Relaxed structures: U2Ir2Sn

The amount of In in U2Ir2Sn was varied, by putting it in place of one Sn atom in cells of 30 and 20 atoms. In each cell the atoms and the lattice relaxed.

In substituting for Sn in U2Ir2Sn (P4/mbm), 16.7% In, spin-polarized, relaxed in PBEsol:
{"group": "P4/m", "cell": {"a": 7.582, "c": 10.456}, "sites": [["In", "1a", 0, 0, 0], ["Ir", "4j", 0.1347, 0.6353, 0], ["Ir", "8l", 0.1345, 0.6345, 0.3333], ["Sn", "1c", 0.5, 0.5, 0], ["Sn", "2g", 0, 0, 0.3286], ["Sn", "2h", 0.5, 0.5, 0.3347], ["U", "4k", 0.1673, 0.3303, 0.5], ["U", "8l", 0.1689, 0.3325, 0.1665]]}

In substituting for Sn in U2Ir2Sn (P4/mbm), 25% In, spin-polarized, relaxed in PBEsol:
{"group": "P4/m", "cell": {"a": 7.592, "c": 6.953}, "sites": [["In", "1a", 0, 0, 0], ["Ir", "4j", 0.1346, 0.6351, 0], ["Ir", "4k", 0.1343, 0.6344, 0.5], ["Sn", "1b", 0, 0, 0.5], ["Sn", "1c", 0.5, 0.5, 0], ["Sn", "1d", 0.5, 0.5, 0.5], ["U", "8l", 0.1682, 0.3322, 0.2499]]}
